Relaxed structures: CrAg3S4

One point defect at a time was put into CrAg3S4: S vacancy; Cr vacancy; Ag vacancy (site 1 of 2). The perfect cell has 32 atoms. Its lattice was held, and the atoms relaxed.

CrAg3S4 (I-42m), spin-polarized, relaxed in r2SCAN:
{"group": "I-42m", "cell": {"a": 5.645, "c": 10.936}, "sites": [["Ag", "2a", 0, 0, 0], ["Ag", "4d", 0, 0.5, 0.25], ["Cr", "2b", 0, 0, 0.5], ["S", "8i", 0.222, 0.222, 0.6118]]}

A neutral S vacancy in CrAg3S4 (I-42m), 32-atom cell, spin-polarized, relaxed in r2SCAN:
31
Lattice="5.6452 -5.6452 0 -5.6452 -5.6452 0 0 -5.6452 -10.9361" pbc="T T T"
Cr 2.789 -8.434 -10.857
Ag -0.032 -11.258 -10.694
S -3.953 -9.802 -9.715
S -1.489 -7.338 -9.715
S -1.721 -12.771 -9.537
S 1.48 -9.57 -9.537
Ag 0.044 -14.068 -8.35
Ag 2.778 -11.334 -8.35
Ag -3.275 -11.602 -7.718
Ag 0.312 -8.015 -7.718
S -0.669 -4.976 -7.169
S -1.255 -10.036 -6.817
S 1.271 -12.562 -6.746
Ag -2.796 -8.494 -5.558
Ag 2.131 -7.776 -5.557
Cr -0.015 -11.276 -5.547
Cr 0.186 -5.831 -5.476
S 1.284 -9.95 -4.386
S 4.305 -6.929 -4.386
S -1.199 -6.937 -4.278
S 1.292 -4.446 -4.278
Ag -2.871 -5.613 -2.841
Ag -0.033 -2.774 -2.841
Ag 0.044 -8.505 -2.688
Ag 2.86 -5.689 -2.688
S -4.055 -7.235 -1.279
S -1.557 -4.088 -1.27
S -1.577 -9.714 -1.142
S 1.566 -7.211 -1.107
Ag -5.619 -5.671 -0.034
Cr -2.773 -2.872 -0.001

A neutral S vacancy in CrAg3S4 (I-42m), 32-atom cell, spin-polarized, relaxed in PBEsol:
31
Lattice="5.5792 -5.5792 0 -5.5792 -5.5792 0 0 -5.5792 -10.6887" pbc="T T T"
Ag 0.037 -5.616 -10.676
Cr -2.722 -8.436 -10.648
Cr 2.766 -8.345 -10.644
Ag -0.023 -11.135 -10.479
S -3.895 -9.733 -9.428
S -1.426 -7.263 -9.428
S -1.709 -12.619 -9.34
S 1.46 -9.449 -9.34
Ag 0.035 -13.91 -8.197
Ag 2.752 -11.193 -8.197
Ag -3.234 -11.47 -7.532
Ag 0.312 -7.925 -7.532
S -0.79 -4.789 -6.959
S 1.232 -12.39 -6.629
S -1.248 -9.91 -6.617
Cr -0.017 -11.142 -5.409
Ag -2.806 -8.352 -5.411
Ag 2.131 -7.71 -5.415
Cr 0.192 -5.772 -5.435
S 1.261 -9.838 -4.264
S 4.259 -6.84 -4.264
S -1.172 -6.868 -4.223
S 1.289 -4.407 -4.223
Ag -2.795 -5.564 -2.795
Ag -0.015 -2.784 -2.795
Ag 0.046 -8.358 -2.621
Ag 2.779 -5.626 -2.621
S -4.008 -7.15 -1.273
S -1.521 -4.058 -1.251
S -1.54 -9.618 -1.139
S 1.549 -7.128 -1.062

A neutral Cr vacancy in CrAg3S4 (I-42m), 32-atom cell, spin-polarized, relaxed in r2SCAN:
{"group": "I-4m2", "cell": {"a": 7.984, "c": 21.872}, "sites": [["Ag", "4e", 0, 0, 0.2543], ["Ag", "4f", 0, 0.5, 0.5171], ["Ag", "16j", 0.2272, 0.2537, 0.62], ["Cr", "2a", 0, 0, 0], ["Cr", "2c", 0, 0.5, 0.25], ["Cr", "2d", 0, 0.5, 0.75], ["S", "8i", 0, 0.2117, 0.5464], ["S", "8i", 0, 0.2193, 0.0549], ["S", "8i", 0, 0.277, 0.8064], ["S", "8i", 0, 0.282, 0.3084]]}

A neutral Cr vacancy in CrAg3S4 (I-42m), 32-atom cell, spin-polarized, relaxed in PBEsol:
{"group": "I-4m2", "cell": {"a": 7.89, "c": 21.377}, "sites": [["Ag", "4e", 0, 0, 0.2546], ["Ag", "4f", 0, 0.5, 0.5205], ["Ag", "16j", 0.2283, 0.2558, 0.6191], ["Cr", "2a", 0, 0, 0], ["Cr", "2c", 0, 0.5, 0.25], ["Cr", "2d", 0, 0.5, 0.75], ["S", "8i", 0, 0.2062, 0.5456], ["S", "8i", 0, 0.2218, 0.055], ["S", "8i", 0, 0.2774, 0.8062], ["S", "8i", 0, 0.2821, 0.309]]}

A neutral Ag vacancy (site 1 of 2) in CrAg3S4 (I-42m), 32-atom cell, spin-polarized, relaxed in r2SCAN:
{"group": "I-4m2", "cell": {"a": 7.984, "c": 21.872}, "sites": [["Ag", "2b", 0, 0, 0.5], ["Ag", "2c", 0, 0.5, 0.25], ["Ag", "2d", 0, 0.5, 0.75], ["Ag", "16j", 0.2453, 0.2493, 0.1235], ["Cr", "4e", 0, 0, 0.2507], ["Cr", "4f", 0, 0.5, 0.0006], ["S", "8i", 0, 0.2213, 0.8061], ["S", "8i", 0, 0.2222, 0.3068], ["S", "8i", 0, 0.2802, 0.5556], ["S", "8i", 0, 0.2816, 0.0534]]}

A neutral Ag vacancy (site 1 of 2) in CrAg3S4 (I-42m), 32-atom cell, spin-polarized, relaxed in PBEsol:
{"group": "I-4m2", "cell": {"a": 7.89, "c": 21.377}, "sites": [["Ag", "2b", 0, 0, 0.5], ["Ag", "2c", 0, 0.5, 0.25], ["Ag", "2d", 0, 0.5, 0.75], ["Ag", "16j", 0.2452, 0.25, 0.1235], ["Cr", "4e", 0, 0, 0.2504], ["Cr", "4f", 0, 0.5, 0.0006], ["S", "8i", 0, 0.2222, 0.8067], ["S", "8i", 0, 0.223, 0.3069], ["S", "8i", 0, 0.278, 0.5563], ["S", "8i", 0, 0.2785, 0.0536]]}
